Relaxed structures: VHfZrNbO8

Hydrostatic pressure was applied to VHfZrNbO8. The atoms and the lattice relaxed at each pressure.

VHfZrNbO8 (I-4), spin-polarized, unstable to distortion according to a learned potential, relaxed in r2SCAN+D3(BJ):
{"group": "I-4", "cell": {"a": 4.985, "c": 10.325}, "sites": [["Hf", "2b", 0, 0, 0.5], ["Nb", "2c", 0, 0.5, 0.25], ["O", "8g", 0.2026, 0.2444, 0.3431], ["O", "8g", 0.2086, 0.7369, 0.9047], ["V", "2a", 0, 0, 0], ["Zr", "2d", 0, 0.5, 0.75]]}

VHfZrNbO8 (I-4), at 1.5 GPa, spin-polarized, relaxed in r2SCAN:
{"group": "I-4", "cell": {"a": 4.988, "c": 10.334}, "sites": [["Hf", "2b", 0, 0, 0.5], ["Nb", "2c", 0, 0.5, 0.25], ["O", "8g", 0.2024, 0.2442, 0.3429], ["O", "8g", 0.2085, 0.7368, 0.9048], ["V", "2a", 0, 0, 0], ["Zr", "2d", 0, 0.5, 0.75]]}

VHfZrNbO8 (I-4), at 1.5 GPa, spin-polarized, relaxed in PBEsol:
{"group": "I-4", "cell": {"a": 4.965, "c": 10.282}, "sites": [["Hf", "2b", 0, 0, 0.5], ["Nb", "2c", 0, 0.5, 0.25], ["O", "8g", 0.2001, 0.2355, 0.3425], ["O", "8g", 0.209, 0.7454, 0.9054], ["V", "2a", 0, 0, 0], ["Zr", "2d", 0, 0.5, 0.75]]}

VHfZrNbO8 (I-4), at 1.5 GPa, spin-polarized, relaxed in r2SCAN+D3(BJ):
{"group": "I-4", "cell": {"a": 4.975, "c": 10.29}, "sites": [["Hf", "2b", 0, 0, 0.5], ["Nb", "2c", 0, 0.5, 0.25], ["O", "8g", 0.2037, 0.2451, 0.3438], ["O", "8g", 0.2095, 0.7376, 0.9041], ["V", "2a", 0, 0, 0], ["Zr", "2d", 0, 0.5, 0.75]]}

VHfZrNbO8 (I-4), at 3 GPa, spin-polarized, relaxed in r2SCAN:
{"group": "I-4", "cell": {"a": 4.977, "c": 10.299}, "sites": [["Hf", "2b", 0, 0, 0.5], ["Nb", "2c", 0, 0.5, 0.25], ["O", "8g", 0.2035, 0.2449, 0.3436], ["O", "8g", 0.2093, 0.7375, 0.9042], ["V", "2a", 0, 0, 0], ["Zr", "2d", 0, 0.5, 0.75]]}

VHfZrNbO8 (I-4), at 3 GPa, spin-polarized, relaxed in PBEsol:
{"group": "I-4", "cell": {"a": 4.955, "c": 10.246}, "sites": [["Hf", "2b", 0, 0, 0.5], ["Nb", "2c", 0, 0.5, 0.25], ["O", "8g", 0.2017, 0.2368, 0.3433], ["O", "8g", 0.2102, 0.746, 0.9047], ["V", "2a", 0, 0, 0], ["Zr", "2d", 0, 0.5, 0.75]]}

VHfZrNbO8 (I-4), at 3 GPa, spin-polarized, relaxed in r2SCAN+D3(BJ):
{"group": "I-4", "cell": {"a": 4.965, "c": 10.256}, "sites": [["Hf", "2b", 0, 0, 0.5], ["Nb", "2c", 0, 0.5, 0.25], ["O", "8g", 0.2049, 0.2458, 0.3445], ["O", "8g", 0.2105, 0.7383, 0.9035], ["V", "2a", 0, 0, 0], ["Zr", "2d", 0, 0.5, 0.75]]}

VHfZrNbO8 (I-4), at 4.5 GPa, spin-polarized, relaxed in r2SCAN:
{"group": "I-4", "cell": {"a": 4.967, "c": 10.265}, "sites": [["Hf", "2b", 0, 0, 0.5], ["Nb", "2c", 0, 0.5, 0.25], ["O", "8g", 0.2047, 0.2457, 0.3443], ["O", "8g", 0.2103, 0.7382, 0.9036], ["V", "2a", 0, 0, 0], ["Zr", "2d", 0, 0.5, 0.75]]}

VHfZrNbO8 (I-4), at 4.5 GPa, spin-polarized, relaxed in PBEsol:
{"group": "I-4", "cell": {"a": 4.945, "c": 10.21}, "sites": [["Hf", "2b", 0, 0, 0.5], ["Nb", "2c", 0, 0.5, 0.25], ["O", "8g", 0.2034, 0.2383, 0.3441], ["O", "8g", 0.2114, 0.7463, 0.9039], ["V", "2a", 0, 0, 0], ["Zr", "2d", 0, 0.5, 0.75]]}

VHfZrNbO8 (I-4), at 4.5 GPa, spin-polarized, relaxed in r2SCAN+D3(BJ):
{"group": "I-4", "cell": {"a": 4.955, "c": 10.223}, "sites": [["Hf", "2b", 0, 0, 0.5], ["Nb", "2c", 0, 0.5, 0.25], ["O", "8g", 0.2061, 0.2466, 0.3451], ["O", "8g", 0.2114, 0.739, 0.9029], ["V", "2a", 0, 0, 0], ["Zr", "2d", 0, 0.5, 0.75]]}

VHfZrNbO8 (I-4), at 6 GPa, spin-polarized, relaxed in r2SCAN:
{"group": "I-4", "cell": {"a": 4.958, "c": 10.233}, "sites": [["Hf", "2b", 0, 0, 0.5], ["Nb", "2c", 0, 0.5, 0.25], ["O", "8g", 0.2058, 0.2464, 0.3449], ["O", "8g", 0.2112, 0.7388, 0.9031], ["V", "2a", 0, 0, 0], ["Zr", "2d", 0, 0.5, 0.75]]}

VHfZrNbO8 (I-4), at 6 GPa, spin-polarized, relaxed in PBEsol:
{"group": "I-4", "cell": {"a": 4.935, "c": 10.175}, "sites": [["Hf", "2b", 0, 0, 0.5], ["Nb", "2c", 0, 0.5, 0.25], ["O", "8g", 0.205, 0.2397, 0.345], ["O", "8g", 0.2125, 0.7467, 0.9032], ["V", "2a", 0, 0, 0], ["Zr", "2d", 0, 0.5, 0.75]]}

VHfZrNbO8 (I-4), at 6 GPa, spin-polarized, relaxed in r2SCAN+D3(BJ):
{"group": "I-4", "cell": {"a": 4.945, "c": 10.192}, "sites": [["Hf", "2b", 0, 0, 0.5], ["Nb", "2c", 0, 0.5, 0.25], ["O", "8g", 0.2072, 0.2473, 0.3458], ["O", "8g", 0.2123, 0.7396, 0.9024], ["V", "2a", 0, 0, 0], ["Zr", "2d", 0, 0.5, 0.75]]}
